Tetragonal Nb5VNi2 from first principles

Nb5VNi2 was built from V3Ni (Pm-3n) by replacing 83.3% of the V by Nb in an ordered pattern.

Method
We optimised the atoms and lattice with plane-wave r2SCAN, keeping the symmetry. For comparison we relaxed it with the hybrid HSE06, PBEsol and the machine-learned potential SevenNet-0.

Computing times, on virtual CPUs of a shared AMD EPYC server
Method | k-points | One run
r2SCAN | 8×8×8 | 2.5 min on 1 CPU
PBEsol | 8×8×8 | 91 s on 1 CPU
HSE06 | 7×7×7 | 2.4 min on 8 CPUs
SevenNet-0 | n/a | under 1 s on 1 CPU
One run is the wall time to compute the 8-atom cell from scratch, at fixed geometry with those k-points, plus any analysis of its bands, orbitals and charges, which differs between methods.

The properties listed below are for a state with no moment on Ni. HSE06 tends to make a metal's bands too wide and its moments too large, so a GGA is often nearer to measurement. The density of states is a broadened average over interpolated bands, and can be 20% or more from the value at the Fermi level itself.

Properties
Property | r2SCAN | HSE06 | PBEsol | SevenNet-0
Formation energy (eV/atom) | −0.058 | −0.019 | −0.065 | −0.030
Volume per atom (Å³) | 15.68 | 15.54 | 15.34 | 15.98
Bulk modulus (GPa) | 193 | n/a | 199 | 181
Density of states within 0.4 eV of E_F (states/eV per atom) | 1.15 | 0.84 | 1.19 | n/a
Shear modulus (GPa) | 84 | n/a | 85 | 40
Debye temperature from elasticity (K) | 422 | n/a | 422 | 296

It has no band gap in r2SCAN, and the states at the Fermi level are mainly Nb d and V d. It has none in HSE06 either.

Stability
At 0 K, PBEsol finds no imaginary vibration at the zone centre. Its r2SCAN energy of mixing from V3Ni and Nb3Ni in the Pm-3n structure is +30 meV/atom.

Structure
The crystal is tetragonal, P-4m2 (No. 115), with a = 5.026 Å, c = 4.967 Å. Its sites are Nb 4j (0.251, 0, 0.246), 1c (1/2, 1/2, 1/2); V 1b (1/2, 1/2, 0); Ni 2g (0, 1/2, 0.248).